CoAgCu4 (R-3m)

The starting structure is that of NiSi2 (Fm-3m), with Si replaced by Cu and Ni replaced by equal parts of Co and Ag in one ordered arrangement.

PBEsol: plane-wave DFT (VASP), gave the structure
MACE-MPA-0: machine-learned potential, relaxed for itself
r2SCAN: meta-GGA DFT (VASP), at the PBEsol geometry

Computing times, on virtual CPUs of a shared server
Method | k-points | One run
PBEsol (VASP) | 11×11×11 | 2.2 min on 8 CPUs
r2SCAN (VASP) | 11×11×11 | 6.4 min on 16 CPUs
MACE-MPA-0 | n/a | 1.4 s on 1 CPU
One run is the wall time to compute the 6-atom cell from scratch, at fixed geometry with those k-points, plus any analysis of its bands, orbitals and charges, which differs between methods.

A machine-learned potential finds that this structure, once disturbed, distorts and gains at least 425 meV per atom. The density of states is a broadened average over interpolated bands, and can be 20% or more from the value at the Fermi level itself. Bulk CoAgCu4 was computed with parallel spins. At its relaxed geometry under PBEsol, one antiparallel start ends within 15 meV per magnetic atom, so the true order is left open.

Property | Method and value
Formation energy (eV/atom) | PBEsol gives 0.637, MACE-MPA-0 gives 0.555
Spin moment per atom (μB) | PBEsol gives 0.27, r2SCAN gives 0.33
Volume per atom (Å³) | PBEsol gives 14.56, MACE-MPA-0 gives 15.55
Density of states at E_F (states/eV per atom) | PBEsol gives 0.95, r2SCAN gives 0.34

It has no band gap in PBEsol, and the states at the Fermi level are mainly Co d and Cu d. Local-orbital vdW-DF-cx in the program SIESTA has no result, as its cell changes shape by over a third as it relaxes. The force field EAM has no result, as its cell changes shape by over a third as it relaxes.

At 0 K, MACE-MPA-0 finds it unstable against strain. In PBEsol it is unstable against its elements.

data_CoAgCu4
_symmetry_space_group_name_H-M 'R-3m'
_symmetry_Int_Tables_number 166
_cell_length_a 3.686
_cell_length_b 3.686
_cell_length_c 22.274
_cell_angle_alpha 90
_cell_angle_beta 90
_cell_angle_gamma 120
loop_
_atom_site_label
_atom_site_fract_x
_atom_site_fract_y
_atom_site_fract_z
Co1 0 0 0.5
Cu1 0 0 0.395
Cu2 0 0 0.1222
Ag1 0 0 0